Computed properties of BaCuF4 (P4/mbm)

This crystal was built from MgAgF4 (P21/c) by replacing Ag by Cu, then replacing Mg by Ba.

We optimised the atoms and lattice with plane-wave HSE06 in our DFT code, keeping the symmetry. For comparison we relaxed it with r2SCAN (our DFT code).

Computing times, on virtual CPUs of a shared AMD EPYC server
Method | k-points | One run
HSE06 (our DFT code) | 4×5×4 | 73 s on 4 CPUs
r2SCAN (our DFT code) | 4×5×4 | 1.8 min on 1 CPU
r2SCAN (VASP) | 4×5×4 | not given
MVS (VASP) | 4×5×4 | not given
PBE0 (our DFT code) | 3×3×3 | 43 s on 2 CPUs
One run is the wall time to compute the 12-atom cell from scratch, at fixed geometry with those k-points, plus any analysis of its bands, orbitals and charges, which differs between methods. Semilocal runs correct the energies, forces and stresses of PBE0 (our DFT code) for a coarse k-mesh, and a single run's time leaves them out.

An atom moved by 0.9 Å as the cell relaxed, so its bonds may not be those that it was built with. The cell's proportions changed by 47% as it relaxed. Bulk BaCuF4 was computed with parallel spins. At its relaxed geometry under PBEsol, the lower of two antiparallel starts ends within 15 meV per magnetic atom, so the true order is left open.

The crystal is tetragonal (P4/mbm). Its primitive cell in extended XYZ format, in Å:
12
Lattice="5.5655 0 0.792 0 5.9399 0 -0.8369 0 5.8806" pbc="T T T"
F 1.029 2.012 2.179
F 3.7 3.927 4.494
F 4.119 4.982 1.553
F 0.61 0.958 5.119
F 0.759 3.927 4.075
F 3.97 2.012 2.598
F 3.552 0.958 5.538
F 1.177 4.982 1.135
Ba 2.364 0 3.336
Ba 2.783 2.97 0.396
Cu 0 0 0
Cu -0.418 2.97 2.94

Property | HSE06 | r2SCAN
Band gap (eV) | 5.24 | 2.35
Formation energy (eV/atom) | −2.957 | −3.005
Spin moment per atom (μB) | 0.17 | 0.17
Volume per atom (Å³) | 16.53 | 16.29

Local-orbital WC in the program SIESTA disagrees on the band gap, giving 1.01 eV. The Bethe-Salpeter method HSE06+BSE in the program VASP has no result, as its attraction between an electron and a hole came out nearly as large as the gap, or larger. PBEsol+DMFT in the program w2dynamics has no result, as its Monte Carlo chains kept copper's hole in too low an orbital.

A sample of this composition has been made, with a cell that fits Cmc21 (quoted by Garcia-Castro et al., 2018).

At 0 K, HSE06 finds no imaginary vibration at the zone centre, though local-orbital WC in the program SIESTA finds a vibration that is very soft or unstable.